B4NP3 (R3m)

This crystal was built from Ga4NP3 (R3m; itself made from GaP by substitution) by replacing Ga by B.

Method
The DFT code relaxed the cell in PBE, with the DFT code's soft PAW datasets, plane waves to 420 eV, Gaussian smearing of 0.02 eV. That geometry also served for the hybrid HSE03. A copy was also relaxed with the machine-learned potential PET-MAD-S 1.6.

Computing times, on virtual CPUs of a shared Intel Xeon (Granite Rapids) server
Method | k-points | One run
PBE | 10×10×10 | 68 s on 1 CPU
r2SCAN | 10×10×10 | 36 s on 1 CPU
HSE03 | 6×6×6 | 3.8 min on 1 CPU
PET-MAD-S 1.6 | n/a | under 1 s on 1 CPU
One run is the wall time to compute the 8-atom cell from scratch, at fixed geometry with those k-points, plus any analysis of its bands, orbitals and charges, which differs between methods.

A machine-learned potential finds that this structure, once disturbed, distorts and gains at least 125 meV per atom. The formation energy's elemental references include orthorhombic P.

Structure
The crystal is trigonal, R3m (No. 160, hexagonal axes), with a = 3.088 Å, c = 30.159 Å. Its sites are N 3a (0, 0, 0.5604); P 3a (0, 0, 0.0628), 3a (0, 0, 0.8170), 3a (0, 0, 0.3084); B 3a (0, 0, 0.9977), 3a (0, 0, 0.7521), 3a (0, 0, 0.5079), 3a (0, 0, 0.2437).

Properties
Band gap (eV): PBE gives 0.92, HSE03 gives 1.51
Formation energy (eV/atom): PBE gives −0.267, PET-MAD-S 1.6 gives −0.345
Volume per atom (Å³): PBE gives 10.38, PET-MAD-S 1.6 gives 10.30
Bulk modulus (GPa): PBE gives 180, PET-MAD-S 1.6 gives 193
Harmonic-mean hole mass (m_e): PBE gives 0.33
Shear modulus (GPa): PBE gives 132, PET-MAD-S 1.6 gives 141

In PBE the valence edge is mainly B p and P p; the conduction edge is mainly B s and B p.

Stability
At 0 K, PBE finds no imaginary vibration at the zone centre, though PET-MAD-S 1.6 finds it unstable, with imaginary vibration in a supercell of 32 atoms (down to 139i cm⁻¹).